Relaxed structures: BaZn2As2

Biaxial strain was applied to BaZn2As2 in the (0001) plane. Positive strain is tensile. Indices refer to the conventional cell of the ordered crystal (P-3m1). The atoms and the rest of the lattice relaxed, so that the only stress is the imposed one.

BaZn2As2 (P-3m1), relaxed in r2SCAN (VASP):
{"group": "P-3m1", "cell": {"a": 4.282, "c": 7.595}, "sites": [["As", "2d", "1/3", "2/3", 0.7158], ["Ba", "1a", 0, 0, 0], ["Zn", "2d", "1/3", "2/3", 0.3754]]}

BaZn2As2 (P-3m1), relaxed in PBEsol (GPAW):
{"group": "P-3m1", "cell": {"a": 4.248, "c": 7.5}, "sites": [["As", "2d", "1/3", "2/3", 0.7169], ["Ba", "1a", 0, 0, 0], ["Zn", "2d", "1/3", "2/3", 0.3738]]}

BaZn2As2 (P-3m1), relaxed in optB88-vdW (VASP):
{"group": "P-3m1", "cell": {"a": 4.328, "c": 7.576}, "sites": [["As", "2d", "1/3", "2/3", 0.7189], ["Ba", "1a", 0, 0, 0], ["Zn", "2d", "1/3", "2/3", 0.3722]]}

BaZn2As2 (P-3m1), relaxed in revTPSS (VASP):
{"group": "P-3m1", "cell": {"a": 4.259, "c": 7.53}, "sites": [["As", "2d", "1/3", "2/3", 0.7175], ["Ba", "1a", 0, 0, 0], ["Zn", "2d", "1/3", "2/3", 0.3765]]}

BaZn2As2 (P-3m1), relaxed in r2SCAN-L (VASP):
{"group": "P-3m1", "cell": {"a": 4.289, "c": 7.569}, "sites": [["As", "2d", "1/3", "2/3", 0.7173], ["Ba", "1a", 0, 0, 0], ["Zn", "2d", "1/3", "2/3", 0.3742]]}

BaZn2As2 (P-3m1), relaxed in LDA (SIESTA):
{"group": "P-3m1", "cell": {"a": 4.221, "c": 7.414}, "sites": [["As", "2d", "1/3", "2/3", 0.7202], ["Ba", "1a", 0, 0, 0], ["Zn", "2d", "1/3", "2/3", 0.377]]}

BaZn2As2 (P-3m1), -2% biaxial strain in the (0001) plane, relaxed in r2SCAN (VASP):
{"group": "P-3m1", "cell": {"a": 4.197, "c": 7.674}, "sites": [["As", "2d", "1/3", "2/3", 0.7155], ["Ba", "1a", 0, 0, 0], ["Zn", "2d", "1/3", "2/3", 0.3767]]}

BaZn2As2 (P-3m1), -2% biaxial strain in the (0001) plane, relaxed in PBEsol (GPAW):
{"group": "P-3m1", "cell": {"a": 4.163, "c": 7.587}, "sites": [["As", "2d", "1/3", "2/3", 0.7167], ["Ba", "1a", 0, 0, 0], ["Zn", "2d", "1/3", "2/3", 0.3763]]}

BaZn2As2 (P-3m1), -2% biaxial strain in the (0001) plane, relaxed in r2SCAN-L (VASP):
{"group": "P-3m1", "cell": {"a": 4.204, "c": 7.659}, "sites": [["As", "2d", "1/3", "2/3", 0.7169], ["Ba", "1a", 0, 0, 0], ["Zn", "2d", "1/3", "2/3", 0.3752]]}

BaZn2As2 (P-3m1), -2% biaxial strain in the (0001) plane, relaxed in LDA (SIESTA):
{"group": "P-3m1", "cell": {"a": 4.137, "c": 7.505}, "sites": [["As", "2d", "1/3", "2/3", 0.7199], ["Ba", "1a", 0, 0, 0], ["Zn", "2d", "1/3", "2/3", 0.3799]]}

BaZn2As2 (P-3m1), -1% biaxial strain in the (0001) plane, relaxed in r2SCAN (VASP):
{"group": "P-3m1", "cell": {"a": 4.239, "c": 7.635}, "sites": [["As", "2d", "1/3", "2/3", 0.7157], ["Ba", "1a", 0, 0, 0], ["Zn", "2d", "1/3", "2/3", 0.376]]}

BaZn2As2 (P-3m1), -1% biaxial strain in the (0001) plane, relaxed in PBEsol (GPAW):
{"group": "P-3m1", "cell": {"a": 4.206, "c": 7.544}, "sites": [["As", "2d", "1/3", "2/3", 0.7168], ["Ba", "1a", 0, 0, 0], ["Zn", "2d", "1/3", "2/3", 0.375]]}

BaZn2As2 (P-3m1), -1% biaxial strain in the (0001) plane, relaxed in r2SCAN-L (VASP):
{"group": "P-3m1", "cell": {"a": 4.246, "c": 7.609}, "sites": [["As", "2d", "1/3", "2/3", 0.7172], ["Ba", "1a", 0, 0, 0], ["Zn", "2d", "1/3", "2/3", 0.3748]]}

BaZn2As2 (P-3m1), -1% biaxial strain in the (0001) plane, relaxed in LDA (SIESTA):
{"group": "P-3m1", "cell": {"a": 4.179, "c": 7.46}, "sites": [["As", "2d", "1/3", "2/3", 0.72], ["Ba", "1a", 0, 0, 0], ["Zn", "2d", "1/3", "2/3", 0.3784]]}

BaZn2As2 (P-3m1), +1% biaxial strain in the (0001) plane, relaxed in r2SCAN (VASP):
{"group": "P-3m1", "cell": {"a": 4.325, "c": 7.554}, "sites": [["As", "2d", "1/3", "2/3", 0.716], ["Ba", "1a", 0, 0, 0], ["Zn", "2d", "1/3", "2/3", 0.375]]}

BaZn2As2 (P-3m1), +1% biaxial strain in the (0001) plane, relaxed in PBEsol (GPAW):
{"group": "P-3m1", "cell": {"a": 4.291, "c": 7.455}, "sites": [["As", "2d", "1/3", "2/3", 0.7169], ["Ba", "1a", 0, 0, 0], ["Zn", "2d", "1/3", "2/3", 0.3727]]}

BaZn2As2 (P-3m1), +1% biaxial strain in the (0001) plane, relaxed in r2SCAN-L (VASP):
{"group": "P-3m1", "cell": {"a": 4.332, "c": 7.525}, "sites": [["As", "2d", "1/3", "2/3", 0.7174], ["Ba", "1a", 0, 0, 0], ["Zn", "2d", "1/3", "2/3", 0.3736]]}

BaZn2As2 (P-3m1), +1% biaxial strain in the (0001) plane, relaxed in LDA (SIESTA):
{"group": "P-3m1", "cell": {"a": 4.263, "c": 7.371}, "sites": [["As", "2d", "1/3", "2/3", 0.7204], ["Ba", "1a", 0, 0, 0], ["Zn", "2d", "1/3", "2/3", 0.376]]}

BaZn2As2 (P-3m1), +2% biaxial strain in the (0001) plane, relaxed in r2SCAN (VASP):
{"group": "P-3m1", "cell": {"a": 4.368, "c": 7.51}, "sites": [["As", "2d", "1/3", "2/3", 0.7162], ["Ba", "1a", 0, 0, 0], ["Zn", "2d", "1/3", "2/3", 0.3742]]}

BaZn2As2 (P-3m1), +2% biaxial strain in the (0001) plane, relaxed in PBEsol (GPAW):
{"group": "P-3m1", "cell": {"a": 4.333, "c": 7.409}, "sites": [["As", "2d", "1/3", "2/3", 0.717], ["Ba", "1a", 0, 0, 0], ["Zn", "2d", "1/3", "2/3", 0.3718]]}

BaZn2As2 (P-3m1), +2% biaxial strain in the (0001) plane, relaxed in optB88-vdW (VASP):
{"group": "P-3m1", "cell": {"a": 4.414, "c": 7.481}, "sites": [["As", "2d", "1/3", "2/3", 0.7194], ["Ba", "1a", 0, 0, 0], ["Zn", "2d", "1/3", "2/3", 0.3708]]}

BaZn2As2 (P-3m1), +2% biaxial strain in the (0001) plane, relaxed in revTPSS (VASP):
{"group": "P-3m1", "cell": {"a": 4.344, "c": 7.444}, "sites": [["As", "2d", "1/3", "2/3", 0.7179], ["Ba", "1a", 0, 0, 0], ["Zn", "2d", "1/3", "2/3", 0.3745]]}

BaZn2As2 (P-3m1), +2% biaxial strain in the (0001) plane, relaxed in r2SCAN-L (VASP):
{"group": "P-3m1", "cell": {"a": 4.375, "c": 7.465}, "sites": [["As", "2d", "1/3", "2/3", 0.7175], ["Ba", "1a", 0, 0, 0], ["Zn", "2d", "1/3", "2/3", 0.3719]]}

BaZn2As2 (P-3m1), +2% biaxial strain in the (0001) plane, relaxed in LDA (SIESTA):
{"group": "P-3m1", "cell": {"a": 4.306, "c": 7.323}, "sites": [["As", "2d", "1/3", "2/3", 0.7206], ["Ba", "1a", 0, 0, 0], ["Zn", "2d", "1/3", "2/3", 0.3746]]}

BaZn2As2 (P-3m1), +2% biaxial strain in the (0001) plane, other dimensions held, relaxed in r2SCAN (VASP):
{"group": "P-3m1", "cell": {"a": 4.368, "c": 7.595}, "sites": [["As", "2d", "1/3", "2/3", 0.7153], ["Ba", "1a", 0, 0, 0], ["Zn", "2d", "1/3", "2/3", 0.375]]}

BaZn2As2 (P-3m1), +2% biaxial strain in the (0001) plane, other dimensions held, relaxed in PBEsol (GPAW):
{"group": "P-3m1", "cell": {"a": 4.333, "c": 7.5}, "sites": [["As", "2d", "1/3", "2/3", 0.716], ["Ba", "1a", 0, 0, 0], ["Zn", "2d", "1/3", "2/3", 0.3729]]}

BaZn2As2 (P-3m1), +2% biaxial strain in the (0001) plane, other dimensions held, relaxed in r2SCAN-L (VASP):
{"group": "P-3m1", "cell": {"a": 4.375, "c": 7.572}, "sites": [["As", "2d", "1/3", "2/3", 0.7165], ["Ba", "1a", 0, 0, 0], ["Zn", "2d", "1/3", "2/3", 0.3738]]}

BaZn2As2 (P-3m1), +2% biaxial strain in the (0001) plane, other dimensions held, relaxed in LDA (SIESTA):
{"group": "P-3m1", "cell": {"a": 4.306, "c": 7.414}, "sites": [["As", "2d", "1/3", "2/3", 0.7195], ["Ba", "1a", 0, 0, 0], ["Zn", "2d", "1/3", "2/3", 0.3756]]}
